Relaxed structures: K2MnGeF6

Biaxial strain was applied to K2MnGeF6 in the (0001) plane. Positive strain is tensile. Indices refer to the conventional cell of the ordered crystal (R-3). The atoms and the rest of the lattice relaxed, so that the only stress is the imposed one.

K2MnGeF6 (R-3), spin-polarized, relaxed in HSE06 (VASP):
{"group": "R-3", "cell": {"a": 6.108, "c": 14.734}, "sites": [["F", "18f", 0.0099, 0.5595, 0.7486], ["Ge", "3b", 0, 0, 0.5], ["K", "6c", 0, 0, 0.2487], ["Mn", "3a", 0, 0, 0]]}

K2MnGeF6 (R-3), -2% biaxial strain in the (0001) plane, spin-polarized, relaxed in HSE06 (VASP):
{"group": "R-3", "cell": {"a": 5.987, "c": 15.104}, "sites": [["F", "18f", 0.008, 0.4519, 0.7477], ["Ge", "3b", 0, 0, 0.5], ["K", "6c", 0, 0, 0.2505], ["Mn", "3a", 0, 0, 0]]}

K2MnGeF6 (R-3), -2% biaxial strain in the (0001) plane, spin-polarized, relaxed in PBEsol (VASP):
{"group": "R-3", "cell": {"a": 5.932, "c": 14.943}, "sites": [["F", "18f", 0.0092, 0.5573, 0.7476], ["Ge", "3b", 0, 0, 0.5], ["K", "6c", 0, 0, 0.2501], ["Mn", "3a", 0, 0, 0]]}

K2MnGeF6 (R-3), -2% biaxial strain in the (0001) plane, spin-polarized, relaxed in r2SCAN (VASP):
{"group": "R-3", "cell": {"a": 5.951, "c": 14.929}, "sites": [["F", "18f", 0.009, 0.4523, 0.7476], ["Ge", "3b", 0, 0, 0.5], ["K", "6c", 0, 0, 0.2501], ["Mn", "3a", 0, 0, 0]]}

K2MnGeF6 (R-3), -1% biaxial strain in the (0001) plane, spin-polarized, relaxed in HSE06 (VASP):
{"group": "R-3", "cell": {"a": 6.048, "c": 14.91}, "sites": [["F", "18f", 0.0091, 0.5582, 0.7482], ["Ge", "3b", 0, 0, 0.5], ["K", "6c", 0, 0, 0.2494], ["Mn", "3a", 0, 0, 0]]}

K2MnGeF6 (R-3), -1% biaxial strain in the (0001) plane, spin-polarized, relaxed in PBEsol (VASP):
{"group": "R-3", "cell": {"a": 5.992, "c": 14.737}, "sites": [["F", "18f", 0.0101, 0.4505, 0.748], ["Ge", "3b", 0, 0, 0.5], ["K", "6c", 0, 0, 0.2492], ["Mn", "3a", 0, 0, 0]]}

K2MnGeF6 (R-3), -1% biaxial strain in the (0001) plane, spin-polarized, relaxed in r2SCAN (VASP):
{"group": "R-3", "cell": {"a": 6.012, "c": 14.718}, "sites": [["F", "18f", 0.0101, 0.5597, 0.7481], ["Ge", "3b", 0, 0, 0.5], ["K", "6c", 0, 0, 0.2493], ["Mn", "3a", 0, 0, 0]]}

K2MnGeF6 (R-3), +1% biaxial strain in the (0001) plane, spin-polarized, relaxed in HSE06 (VASP):
{"group": "R-3", "cell": {"a": 6.17, "c": 14.572}, "sites": [["F", "18f", 0.0105, 0.56, 0.7489], ["Ge", "3b", 0, 0, 0.5], ["K", "6c", 0, 0, 0.2482], ["Mn", "3a", 0, 0, 0]]}

K2MnGeF6 (R-3), +1% biaxial strain in the (0001) plane, spin-polarized, relaxed in PBEsol (VASP):
{"group": "R-3", "cell": {"a": 6.113, "c": 14.373}, "sites": [["F", "18f", 0.0115, 0.5619, 0.7486], ["Ge", "3b", 0, 0, 0.5], ["K", "6c", 0, 0, 0.2484], ["Mn", "3a", 0, 0, 0]]}

K2MnGeF6 (R-3), +1% biaxial strain in the (0001) plane, spin-polarized, relaxed in r2SCAN (VASP):
{"group": "R-3", "cell": {"a": 6.134, "c": 14.352}, "sites": [["F", "18f", 0.0117, 0.5629, 0.7489], ["Ge", "3b", 0, 0, 0.5], ["K", "6c", 0, 0, 0.2485], ["Mn", "3a", 0, 0, 0]]}

K2MnGeF6 (R-3), +2% biaxial strain in the (0001) plane, spin-polarized, relaxed in HSE06 (VASP):
{"group": "R-3", "cell": {"a": 6.231, "c": 14.425}, "sites": [["F", "18f", 0.011, 0.5595, 0.7492], ["Ge", "3b", 0, 0, 0.5], ["K", "6c", 0, 0, 0.2479], ["Mn", "3a", 0, 0, 0]]}

K2MnGeF6 (R-3), +2% biaxial strain in the (0001) plane, spin-polarized, relaxed in PBEsol (VASP):
{"group": "R-3", "cell": {"a": 6.174, "c": 14.215}, "sites": [["F", "18f", 0.012, 0.5619, 0.7489], ["Ge", "3b", 0, 0, 0.5], ["K", "6c", 0, 0, 0.2481], ["Mn", "3a", 0, 0, 0]]}

K2MnGeF6 (R-3), +2% biaxial strain in the (0001) plane, spin-polarized, relaxed in r2SCAN (VASP):
{"group": "R-3", "cell": {"a": 6.194, "c": 14.191}, "sites": [["F", "18f", 0.0123, 0.5635, 0.7492], ["Ge", "3b", 0, 0, 0.5], ["K", "6c", 0, 0, 0.2483], ["Mn", "3a", 0, 0, 0]]}

K2MnGeF6 (R-3), +2% biaxial strain in the (0001) plane, other dimensions held, spin-polarized, relaxed in HSE06 (VASP):
{"group": "R-3", "cell": {"a": 6.231, "c": 14.735}, "sites": [["F", "18f", 0.0106, 0.555, 0.7489], ["Ge", "3b", 0, 0, 0.5], ["K", "6c", 0, 0, 0.2477], ["Mn", "3a", 0, 0, 0]]}

K2MnGeF6 (R-3), +2% biaxial strain in the (0001) plane, other dimensions held, spin-polarized, relaxed in PBEsol (VASP):
{"group": "R-3", "cell": {"a": 6.174, "c": 14.547}, "sites": [["F", "18f", 0.0115, 0.5566, 0.7486], ["Ge", "3b", 0, 0, 0.5], ["K", "6c", 0, 0, 0.2479], ["Mn", "3a", 0, 0, 0]]}

K2MnGeF6 (R-3), +2% biaxial strain in the (0001) plane, other dimensions held, spin-polarized, relaxed in r2SCAN (VASP):
{"group": "R-3", "cell": {"a": 6.194, "c": 14.528}, "sites": [["F", "18f", 0.0118, 0.5585, 0.7489], ["Ge", "3b", 0, 0, 0.5], ["K", "6c", 0, 0, 0.2481], ["Mn", "3a", 0, 0, 0]]}
